Relaxed structures: VSn3Se8

In VSn3Se8, every V atom was replaced by Ta or W. Each began in the structure of VSn3Se8, and the atoms and the lattice relaxed within its symmetry.

VSn3Se8 (P2/m), spin-polarized, relaxed in r2SCAN+rVV10 (VASP):
{"group": "P2/m", "cell": {"a": 6.597, "b": 3.752, "c": 12.095, "beta": 90.25}, "sites": [["Se", "2m", 0.3318, 0, 0.8683], ["Se", "2m", 0.3478, 0, 0.3797], ["Se", "2n", 0.1686, 0.5, 0.132], ["Se", "2n", 0.188, 0.5, 0.6231], ["Sn", "1a", 0, 0, 0], ["Sn", "1c", 0, 0, 0.5], ["Sn", "1e", 0.5, 0.5, 0], ["V", "1h", 0.5, 0.5, 0.5]]}

TaSn3Se8 (P2/m), relaxed in rev-vdW-DF2 (VASP):
{"group": "P2/m", "cell": {"a": 6.763, "b": 3.772, "c": 12.062, "beta": 90.4}, "sites": [["Se", "2m", 0.3335, 0, 0.1336], ["Se", "2m", 0.3501, 0, 0.6267], ["Se", "2n", 0.1666, 0.5, 0.8666], ["Se", "2n", 0.1945, 0.5, 0.3707], ["Sn", "1a", 0, 0, 0], ["Sn", "1c", 0, 0, 0.5], ["Sn", "1e", 0.5, 0.5, 0], ["Ta", "1h", 0.5, 0.5, 0.5]]}

TaSn3Se8 (P2/m), relaxed in r2SCAN+rVV10 (VASP):
{"group": "P2/m", "cell": {"a": 6.698, "b": 3.759, "c": 12.321, "beta": 90.34}, "sites": [["Se", "2m", 0.3339, 0, 0.1285], ["Se", "2m", 0.347, 0, 0.6231], ["Se", "2n", 0.1661, 0.5, 0.8714], ["Se", "2n", 0.1907, 0.5, 0.3755], ["Sn", "1a", 0, 0, 0], ["Sn", "1c", 0, 0, 0.5], ["Sn", "1e", 0.5, 0.5, 0], ["Ta", "1h", 0.5, 0.5, 0.5]]}

WSn3Se8 (P2/m), unstable to distortion according to a learned potential, relaxed in r2SCAN+rVV10 (VASP):
{"group": "P2/m", "cell": {"a": 6.727, "b": 3.727, "c": 12.146, "beta": 90.98}, "sites": [["Se", "2m", 0.3356, 0, 0.1305], ["Se", "2m", 0.3493, 0, 0.6214], ["Se", "2n", 0.1639, 0.5, 0.8691], ["Se", "2n", 0.2013, 0.5, 0.3761], ["Sn", "1a", 0, 0, 0], ["Sn", "1c", 0, 0, 0.5], ["Sn", "1e", 0.5, 0.5, 0], ["W", "1h", 0.5, 0.5, 0.5]]}
